Relaxed structures: WVO4

Biaxial strain was applied to WVO4 in the (010) plane. Positive strain is tensile. Indices refer to the conventional cell of the ordered crystal (Pmn21). The atoms and the rest of the lattice relaxed, so that the only stress is the imposed one.

WVO4 (Pmn21), -1.5% biaxial strain in the (010) plane, spin-polarized, relaxed in PBE (VASP):
{"group": "Pmn2_1", "cell": {"a": 2.796, "b": 9.695, "c": 4.721}, "sites": [["O", "2a", 0, 0.0212, 0.7286], ["O", "2a", 0, 0.2315, 0.2785], ["O", "2a", 0, 0.5225, 0.6968], ["O", "2a", 0, 0.7243, 0.2888], ["V", "2a", 0, 0.3881, 0.9959], ["W", "2a", 0, 0.8645, 0.0114]]}

WVO4 (Pmn21), +1.5% biaxial strain in the (010) plane, spin-polarized, relaxed in PBE (VASP):
{"group": "Pmn2_1", "cell": {"a": 2.881, "b": 9.396, "c": 4.865}, "sites": [["O", "2a", 0, 0.0175, 0.7149], ["O", "2a", 0, 0.2346, 0.2928], ["O", "2a", 0, 0.5187, 0.6868], ["O", "2a", 0, 0.728, 0.296], ["V", "2a", 0, 0.3899, 0.9968], ["W", "2a", 0, 0.8638, 0.0128]]}

WVO4 (Pmn21), +3% biaxial strain in the (010) plane, spin-polarized, relaxed in PBE (VASP):
{"group": "Pmn2_1", "cell": {"a": 2.923, "b": 9.243, "c": 4.937}, "sites": [["O", "2a", 0, 0.0152, 0.7059], ["O", "2a", 0, 0.2354, 0.299], ["O", "2a", 0, 0.5178, 0.6848], ["O", "2a", 0, 0.7295, 0.2981], ["V", "2a", 0, 0.3909, 0.9982], ["W", "2a", 0, 0.8634, 0.014]]}

WVO4 (Pmn21), +3% biaxial strain in the (010) plane, other dimensions held, spin-polarized, relaxed in PBE (VASP):
{"group": "Pmn2_1", "cell": {"a": 2.923, "b": 9.543, "c": 4.937}, "sites": [["O", "2a", 0, 0.0179, 0.7075], ["O", "2a", 0, 0.2304, 0.2956], ["O", "2a", 0, 0.5208, 0.6895], ["O", "2a", 0, 0.7289, 0.2907], ["V", "2a", 0, 0.3912, 0.9995], ["W", "2a", 0, 0.8633, 0.0172]]}
